Relaxed structures: SmTlSe2

In SmTlSe2, every Sm atom was replaced by La or Er. Each began in the structure of SmTlSe2, and the atoms and the lattice relaxed within its symmetry.

LaTlSe2 (R-3m), relaxed in PBEsol:
{"group": "R-3m", "cell": {"a": 4.352, "c": 22.538}, "sites": [["La", "3b", 0, 0, 0.5], ["Se", "6c", 0, 0, 0.2385], ["Tl", "3a", 0, 0, 0]]}

LaTlSe2 (R-3m), relaxed in HSE06:
{"group": "R-3m", "cell": {"a": 4.413, "c": 23.094}, "sites": [["La", "3b", 0, 0, 0.5], ["Se", "6c", 0, 0, 0.2371], ["Tl", "3a", 0, 0, 0]]}

ErTlSe2 (R-3m), spin-polarized, relaxed in HSE06:
{"group": "R-3m", "cell": {"a": 4.155, "c": 23.213}, "sites": [["Er", "3b", 0, 0, 0.5], ["Se", "6c", 0, 0, 0.2339], ["Tl", "3a", 0, 0, 0]]}

LaTlSe2 (R-3m), held on the lattice of SmTlSe2, relaxed in PBEsol:
{"group": "R-3m", "cell": {"a": 4.237, "c": 22.21}, "sites": [["La", "3b", 0, 0, 0.5], ["Se", "6c", 0, 0, 0.2406], ["Tl", "3a", 0, 0, 0]]}

LaTlSe2 (R-3m), held on the lattice of SmTlSe2, relaxed in HSE06:
{"group": "R-3m", "cell": {"a": 4.341, "c": 22.371}, "sites": [["La", "3b", 0, 0, 0.5], ["Se", "6c", 0, 0, 0.2392], ["Tl", "3a", 0, 0, 0]]}
